Relaxed structures: As2O3

Hydrostatic pressure was applied to As2O3. The atoms and the lattice relaxed at each pressure.

As2O3 (P31c), at 2.5 GPa, relaxed in r2SCAN:
{"group": "P31c", "cell": {"a": 7.587, "c": 5.538}, "sites": [["As", "2b", "1/3", "2/3", 0.0037], ["As", "6c", 0.0986, 0.7309, 0.5739], ["O", "6c", 0.0652, 0.8263, 0.8622], ["O", "6c", 0.0952, 0.5631, 0.1604]]}

As2O3 (P31c), at 2.5 GPa, relaxed in PBEsol:
{"group": "P31c", "cell": {"a": 7.432, "c": 5.483}, "sites": [["As", "2b", "1/3", "2/3", 0.0025], ["As", "6c", 0.1056, 0.7376, 0.565], ["O", "6c", 0.0801, 0.8357, 0.8648], ["O", "6c", 0.0899, 0.5586, 0.1671]]}

As2O3 (P31c), at 5 GPa, relaxed in r2SCAN:
{"group": "P31c", "cell": {"a": 7.396, "c": 5.469}, "sites": [["As", "2b", "1/3", "2/3", 0.0031], ["As", "6c", 0.1052, 0.7399, 0.5681], ["O", "6c", 0.0769, 0.836, 0.8649], ["O", "6c", 0.0902, 0.5608, 0.1636]]}

As2O3 (P31c), at 5 GPa, relaxed in PBEsol:
{"group": "P31c", "cell": {"a": 7.238, "c": 5.407}, "sites": [["As", "2b", "1/3", "2/3", 0.0007], ["As", "6c", 0.113, 0.7497, 0.5577], ["O", "6c", 0.0849, 0.5591, 0.1709], ["O", "6c", 0.0934, 0.8478, 0.8688]]}

As2O3 (P31c), at 7.5 GPa, relaxed in r2SCAN:
{"group": "P31c", "cell": {"a": 7.268, "c": 5.411}, "sites": [["As", "2b", "1/3", "2/3", 0.0023], ["As", "6c", 0.11, 0.7461, 0.5639], ["O", "6c", 0.0847, 0.8426, 0.8671], ["O", "6c", 0.087, 0.5595, 0.166]]}

As2O3 (P31c), at 7.5 GPa, relaxed in PBEsol:
{"group": "P31c", "cell": {"a": 7.115, "c": 5.347}, "sites": [["As", "2b", "1/3", "2/3", 0.9992], ["As", "6c", 0.1185, 0.7573, 0.5526], ["O", "6c", 0.0819, 0.5592, 0.1735], ["O", "6c", 0.1012, 0.855, 0.8718]]}

As2O3 (P31c), at 10 GPa, relaxed in r2SCAN (doubtful: two programs disagree under PBEsol):
{"group": "P31c", "cell": {"a": 7.171, "c": 5.36}, "sites": [["As", "2b", "1/3", "2/3", 0.0014], ["As", "6c", 0.1139, 0.751, 0.5605], ["O", "6c", 0.0846, 0.5586, 0.1678], ["O", "6c", 0.0903, 0.8476, 0.8689]]}

As2O3 (P31c), at 10 GPa, relaxed in PBEsol (doubtful: two programs disagree under PBEsol):
{"group": "P31c", "cell": {"a": 7.025, "c": 5.298}, "sites": [["As", "2b", "1/3", "2/3", 0.9979], ["As", "6c", 0.123, 0.7627, 0.5488], ["O", "6c", 0.0797, 0.5587, 0.1755], ["O", "6c", 0.1061, 0.8596, 0.8741]]}
